Relaxed structures: RbNaCdTe2

In RbNaCdTe2, a fraction x of the Rb atoms was replaced by K. Every composition used one cell of 10 atoms with 2 of these sites, and the atoms and the lattice relaxed.

RbNaCdTe2 (I-4m2), relaxed in r2SCAN+D3(BJ) (our DFT code):
{"group": "I-4m2", "cell": {"a": 4.704, "c": 15.359}, "sites": [["Cd", "2c", 0, 0.5, 0.25], ["Na", "2d", 0, 0.5, 0.75], ["Rb", "2a", 0, 0, 0], ["Te", "4e", 0, 0, 0.3651]]}

RbNaCdTe2 (started in I-4m2), relaxed in vdW-DF-cx (SIESTA):
{"group": "F222", "cell": {"a": 6.676, "b": 6.676, "c": 15.312}, "sites": [["Cd", "4d", 0.25, 0.25, 0.75], ["Na", "4c", 0.25, 0.25, 0.25], ["Rb", "4a", 0, 0, 0], ["Te", "8g", 0, 0, 0.3676]]}

KRbNa2Cd2Te4 (C222), relaxed in PBEsol (our DFT code):
{"group": "C222", "cell": {"a": 6.619, "b": 15.124, "c": 6.618}, "sites": [["Cd", "4k", 0.25, 0.25, 0.7497], ["K", "2a", 0, 0, 0], ["Na", "4k", 0.25, 0.25, 0.25], ["Rb", "2c", 0, 0.5, 0.5], ["Te", "4g", 0, 0.3674, 0], ["Te", "4h", 0, 0.1325, 0.5]]}

KRbNa2Cd2Te4 (C222), relaxed in r2SCAN+D3(BJ) (our DFT code):
{"group": "C222", "cell": {"a": 6.618, "b": 15.27, "c": 6.617}, "sites": [["Cd", "4k", 0.25, 0.25, 0.7496], ["K", "2a", 0, 0, 0], ["Na", "4k", 0.25, 0.25, 0.25], ["Rb", "2c", 0, 0.5, 0.5], ["Te", "4g", 0, 0.3665, 0], ["Te", "4h", 0, 0.1333, 0.5]]}

KRbNa2Cd2Te4 (C222), relaxed in vdW-DF-cx (SIESTA):
{"group": "C222", "cell": {"a": 6.642, "b": 15.254, "c": 6.635}, "sites": [["Cd", "4k", 0.25, 0.25, 0.7497], ["K", "2a", 0, 0, 0], ["Na", "4k", 0.25, 0.25, 0.25], ["Rb", "2c", 0, 0.5, 0.5], ["Te", "4g", 0, 0.369, 0], ["Te", "4h", 0, 0.1309, 0.5]]}

KNaCdTe2 (I-4m2), relaxed in PBEsol (our DFT code):
{"group": "I-4m2", "cell": {"a": 4.656, "c": 15.042}, "sites": [["Cd", "2c", 0, 0.5, 0.25], ["K", "2a", 0, 0, 0], ["Na", "2d", 0, 0.5, 0.75], ["Te", "4e", 0, 0, 0.369]]}
